Relaxed structures: Mg2Sn2GeO8

Films of Mg2Sn2GeO8 with (100) faces were cut to different thicknesses. Each has the bulk's composition, and bare surfaces. Indices refer to the conventional cell of the ordered crystal (C2/m). The in-plane lattice was held at the bulk's, and all atoms relaxed.

Mg2Sn2GeO8 (C2/m), relaxed in HSE06:
{"group": "C2/m", "cell": {"a": 11.678, "b": 3.092, "c": 9.832, "beta": 121.07}, "sites": [["Ge", "2a", 0, 0, 0], ["Mg", "4i", 0.229, 0, 0.6182], ["O", "4i", 0.094, 0.5, 0.976], ["O", "4i", 0.1017, 0, 0.2213], ["O", "4i", 0.1218, 0, 0.7248], ["O", "4i", 0.1415, 0.5, 0.4746], ["Sn", "4i", 0.0212, 0.5, 0.7373]]}

Mg2Sn2GeO8 (C2/m), relaxed in PBEsol:
{"group": "C2/m", "cell": {"a": 11.722, "b": 3.102, "c": 9.854, "beta": 121.36}, "sites": [["Ge", "2a", 0, 0, 0], ["Mg", "4i", 0.2312, 0, 0.6204], ["O", "4i", 0.0958, 0.5, 0.9775], ["O", "4i", 0.1036, 0, 0.2234], ["O", "4i", 0.1248, 0, 0.7273], ["O", "4i", 0.142, 0.5, 0.4763], ["Sn", "4i", 0.0221, 0.5, 0.7368]]}

Mg2Sn2GeO8 (C2/m), relaxed in r2SCAN+rVV10:
{"group": "C2/m", "cell": {"a": 11.597, "b": 3.087, "c": 9.823, "beta": 121.54}, "sites": [["Ge", "2a", 0, 0, 0], ["Mg", "4i", 0.2318, 0, 0.6203], ["O", "4i", 0.0968, 0.5, 0.9787], ["O", "4i", 0.1026, 0, 0.2231], ["O", "4i", 0.1277, 0, 0.7294], ["O", "4i", 0.1405, 0.5, 0.476], ["Sn", "4i", 0.0244, 0.5, 0.7383]]}

The (100) surface of Mg2Sn2GeO8 (C2/m), 5.0 Å film, relaxed in HSE06:
13
Lattice="9.8302 0 0 0 3.0926 0 0 0 17.6279" pbc="T T F"
O 7.016 0 6.781
Mg 7.95 1.546 7.281
O 4.341 1.546 7.45
O 2.056 0 8.083
Sn 5.528 0 8.122
O 9.364 1.546 8.572
Ge 3.042 1.546 8.814
O 6.551 1.546 9.056
Sn 0.557 0 9.506
O 4.028 0 9.544
O 1.744 1.546 10.178
Mg 7.965 1.546 10.347
O 8.899 0 10.847

The (100) surface of Mg2Sn2GeO8 (C2/m), 5.0 Å film, relaxed in PBEsol:
13
Lattice="9.8542 0 0 0 3.1019 0 0 0 17.6279" pbc="T T F"
O 7.035 0 6.747
Mg 7.964 1.551 7.285
O 4.337 1.551 7.412
O 2.05 0 8.073
Sn 5.538 0 8.098
O 9.381 1.551 8.586
Ge 3.05 1.551 8.814
O 6.573 1.551 9.042
Sn 0.562 0 9.529
O 4.049 0 9.555
O 1.763 1.551 10.216
Mg 7.99 1.551 10.343
O 8.919 0 10.881

The (100) surface of Mg2Sn2GeO8 (C2/m), 5.0 Å film, relaxed in r2SCAN:
13
Lattice="9.8448 0 0 0 3.0948 0 0 0 17.6279" pbc="T T F"
O 7.028 0 6.77
Mg 7.962 1.547 7.279
O 4.342 1.547 7.437
O 2.056 0 8.077
Sn 5.536 0 8.116
O 9.374 1.547 8.575
Ge 3.047 1.547 8.814
O 6.565 1.547 9.053
Sn 0.557 0 9.512
O 4.038 0 9.551
O 1.751 1.547 10.191
Mg 7.976 1.547 10.349
O 8.91 0 10.857

The (100) surface of Mg2Sn2GeO8 (C2/m), 5.0 Å film, relaxed in r2SCAN+rVV10:
13
Lattice="9.822 0 0 0 3.087 0 0 0 17.6279" pbc="T T F"
O 7.016 0 6.764
Mg 7.952 1.544 7.276
O 4.328 1.544 7.43
O 2.048 0 8.079
Sn 5.524 0 8.107
O 9.352 1.544 8.58
Ge 3.04 1.544 8.814
O 6.549 1.544 9.047
Sn 0.556 0 9.52
O 4.032 0 9.549
O 1.752 1.544 10.198
Mg 7.95 1.544 10.352
O 8.886 0 10.864

The (100) surface of Mg2Sn2GeO8 (C2/m), 10.0 Å film, relaxed in HSE06:
26
Lattice="9.8302 0 0 0 3.0926 0 0 0 22.6329" pbc="T T F"
O 6.963 0 7.096
Mg 7.925 1.546 7.071
O 9.726 1.546 7.637
O 4.657 1.546 7.912
O 2.426 0 8.034
Sn 0.583 0 8.727
Sn 5.768 0 8.721
Ge 3.218 1.546 9.035
O 6.752 1.546 9.595
O 4.019 0 9.916
O 1.619 1.546 10.006
O 9.174 0 10.223
Mg 8.184 1.546 10.96
Mg 0.943 0 11.673
O 9.783 1.546 12.41
O 7.508 0 12.627
O 5.108 1.546 12.717
O 2.375 0 13.038
Ge 5.909 0 13.598
Sn 3.359 1.546 13.912
Sn 8.544 1.546 13.906
O 6.7 1.546 14.599
O 4.47 0 14.72
O 9.231 0 14.996
O 2.164 1.546 15.537
Mg 1.202 0 15.562

The (100) surface of Mg2Sn2GeO8 (C2/m), 10.0 Å film, relaxed in PBEsol:
26
Lattice="9.8542 0 0 0 3.1019 0 0 0 22.6329" pbc="T T F"
O 6.957 0 7.026
Mg 7.932 1.551 7.16
O 9.776 1.551 7.626
O 4.638 1.551 7.885
O 2.448 0 8.066
Sn 0.589 0 8.737
Sn 5.777 0 8.665
Ge 3.237 1.551 9.083
O 6.836 1.551 9.494
O 4.074 0 9.961
O 1.639 1.551 10.079
O 9.195 0 10.232
Mg 8.19 1.551 10.959
Mg 0.959 0 11.674
O 9.809 1.551 12.401
O 7.51 0 12.554
O 5.075 1.551 12.672
O 2.313 0 13.139
Ge 5.912 0 13.55
Sn 8.56 1.551 13.896
Sn 3.373 1.551 13.967
O 6.701 1.551 14.567
O 4.512 0 14.748
O 9.228 0 15.007
Mg 1.217 0 15.473
O 2.193 1.551 15.607

The (100) surface of Mg2Sn2GeO8 (C2/m), 10.0 Å film, relaxed in r2SCAN:
26
Lattice="9.8448 0 0 0 3.0948 0 0 0 22.6329" pbc="T T F"
O 6.959 0 7.118
Mg 7.923 1.547 7.079
O 9.735 1.547 7.62
O 4.653 1.547 7.931
O 2.424 0 8.042
Sn 0.568 0 8.724
Sn 5.767 0 8.751
Ge 3.212 1.547 9.057
O 6.754 1.547 9.627
O 4.009 0 9.953
O 1.605 1.547 10.025
O 9.171 0 10.222
Mg 8.19 1.547 10.98
Mg 0.951 0 11.653
O 9.814 1.547 12.41
O 7.536 0 12.607
O 5.132 1.547 12.68
O 2.387 0 13.006
Ge 5.929 0 13.576
Sn 3.374 1.547 13.882
Sn 8.572 1.547 13.909
O 6.716 1.547 14.591
O 4.488 0 14.702
O 9.25 0 15.013
O 2.182 1.547 15.515
Mg 1.218 0 15.554

The (100) surface of Mg2Sn2GeO8 (C2/m), 10.0 Å film, relaxed in r2SCAN+rVV10:
26
Lattice="9.822 0 0 0 3.087 0 0 0 22.6329" pbc="T T F"
Mg 7.895 1.544 7.085
O 6.931 0 7.151
O 9.708 1.544 7.614
O 4.638 1.544 7.961
O 2.416 0 8.059
Sn 0.557 0 8.725
Sn 5.748 0 8.79
Ge 3.196 1.544 9.082
O 6.725 1.544 9.668
O 3.985 0 9.985
O 1.586 1.544 10.038
O 9.139 0 10.221
Mg 8.168 1.544 10.997
Mg 0.951 0 11.636
O 9.803 1.544 12.411
O 7.533 0 12.595
O 5.134 1.544 12.647
O 2.394 0 12.965
Ge 5.923 0 13.551
Sn 3.372 1.544 13.843
Sn 8.563 1.544 13.908
O 6.703 1.544 14.574
O 4.481 0 14.672
O 9.233 0 15.019
Mg 1.225 0 15.548
O 2.188 1.544 15.482

The (100) surface of Mg2Sn2GeO8 (C2/m), 15.0 Å film, relaxed in HSE06:
39
Lattice="9.8302 0 0 0 3.0926 0 0 0 27.6379" pbc="T T F"
Mg 7.926 1.546 7.038
O 6.986 0 7.174
O 9.731 1.546 7.582
O 4.706 1.546 7.926
O 2.432 0 7.973
Sn 0.579 0 8.679
Sn 5.787 0 8.799
Ge 3.219 1.546 8.972
O 6.721 1.546 9.72
O 3.988 0 9.892
O 1.606 1.546 9.926
O 9.176 0 10.194
Mg 8.23 1.546 11.016
Mg 0.973 0 11.588
O 0.048 1.546 12.378
O 2.642 0 12.657
O 7.635 0 12.784
O 5.288 1.546 12.876
Sn 3.4 1.546 13.641
Ge 6.085 0 13.819
Sn 8.769 1.546 13.997
O 6.882 1.546 14.762
O 4.535 0 14.854
O 9.527 0 14.981
O 2.291 1.546 15.259
Mg 1.366 0 16.05
Mg 3.939 1.546 16.622
O 2.993 0 17.444
O 8.182 0 17.746
O 0.733 1.546 17.712
O 5.448 1.546 17.918
Ge 8.95 1.546 18.666
Sn 6.382 0 18.839
Sn 1.76 0 18.958
O 9.737 0 19.665
O 7.463 1.546 19.712
O 2.438 1.546 20.056
O 5.184 0 20.464
Mg 4.243 1.546 20.6

The (100) surface of Mg2Sn2GeO8 (C2/m), 15.0 Å film, relaxed in PBEsol:
39
Lattice="9.8542 0 0 0 3.1019 0 0 0 27.6379" pbc="T T F"
O 6.96 0 7.127
Mg 7.921 1.551 7.08
O 9.753 1.551 7.559
O 4.686 1.551 7.901
O 2.427 0 7.975
Sn 0.561 0 8.681
Sn 5.782 0 8.777
Ge 3.212 1.551 8.993
O 6.758 1.551 9.681
O 3.998 0 9.925
O 1.593 1.551 9.964
O 9.176 0 10.204
Mg 8.229 1.551 11.033
Mg 0.974 0 11.575
O 0.053 1.551 12.38
O 2.654 0 12.626
O 7.653 0 12.759
O 5.302 1.551 12.855
Sn 3.402 1.551 13.631
Ge 6.099 0 13.819
Sn 8.797 1.551 14.006
O 6.897 1.551 14.783
O 4.546 0 14.879
O 9.545 0 15.011
O 2.291 1.551 15.258
Mg 1.371 0 16.063
Mg 3.97 1.551 16.605
O 3.023 0 17.433
O 8.201 0 17.713
O 0.752 1.551 17.674
O 5.441 1.551 17.957
Ge 8.986 1.551 18.645
Sn 6.417 0 18.861
Sn 1.784 0 18.957
O 9.772 0 19.663
O 7.513 1.551 19.737
O 2.446 1.551 20.079
O 5.239 0 20.511
Mg 4.278 1.551 20.558

The (100) surface of Mg2Sn2GeO8 (C2/m), 15.0 Å film, relaxed in r2SCAN:
39
Lattice="9.8448 0 0 0 3.0948 0 0 0 27.6379" pbc="T T F"
Mg 7.93 1.547 7.055
O 6.988 0 7.205
O 9.742 1.547 7.579
O 4.705 1.547 7.95
O 2.431 0 7.99
Sn 0.566 0 8.692
Sn 5.788 0 8.835
Ge 3.215 1.547 9.001
O 6.721 1.547 9.764
O 3.981 0 9.933
O 1.594 1.547 9.954
O 9.171 0 10.209
Mg 8.231 1.547 11.048
Mg 0.971 0 11.586
O 0.055 1.547 12.392
O 2.648 0 12.632
O 7.65 0 12.78
O 5.3 1.547 12.863
Sn 3.401 1.547 13.624
Ge 6.094 0 13.819
Sn 8.787 1.547 14.013
O 6.888 1.547 14.775
O 4.538 0 14.858
O 9.54 0 15.006
O 2.287 1.547 15.246
Mg 1.371 0 16.052
Mg 3.957 1.547 16.59
O 3.016 0 17.429
O 8.206 0 17.705
O 0.749 1.547 17.683
O 5.467 1.547 17.874
Ge 8.973 1.547 18.637
Sn 6.399 0 18.803
Sn 1.776 0 18.946
O 9.757 0 19.648
O 7.482 1.547 19.688
O 2.445 1.547 20.059
O 5.199 0 20.433
Mg 4.258 1.547 20.583

The (100) surface of Mg2Sn2GeO8 (C2/m), 15.0 Å film, relaxed in r2SCAN+rVV10:
39
Lattice="9.822 0 0 0 3.087 0 0 0 27.6379" pbc="T T F"
Mg 7.902 1.544 7.084
O 6.964 0 7.261
O 9.716 1.544 7.597
O 2.42 0 8.029
O 4.689 1.544 7.998
Sn 0.552 0 8.718
Sn 5.768 0 8.892
Ge 3.198 1.544 9.045
O 6.687 1.544 9.827
O 3.958 0 9.983
O 1.573 1.544 9.989
O 9.133 0 10.23
Mg 8.202 1.544 11.088
Mg 0.961 0 11.594
O 0.059 1.544 12.415
O 2.644 0 12.612
O 7.636 0 12.788
O 5.293 1.544 12.855
Sn 3.39 1.544 13.605
Ge 6.08 0 13.819
Sn 8.769 1.544 14.033
O 6.866 1.544 14.783
O 4.523 0 14.85
O 9.515 0 15.026
O 2.278 1.544 15.223
Mg 1.376 0 16.044
Mg 3.957 1.544 16.55
O 3.026 0 17.407
O 0.764 1.544 17.649
O 8.201 0 17.655
O 5.472 1.544 17.811
Ge 8.961 1.544 18.593
Sn 6.391 0 18.745
Sn 1.785 0 18.92
O 9.739 0 19.609
O 7.47 1.544 19.64
O 2.443 1.544 20.041
O 5.195 0 20.377
Mg 4.257 1.544 20.554
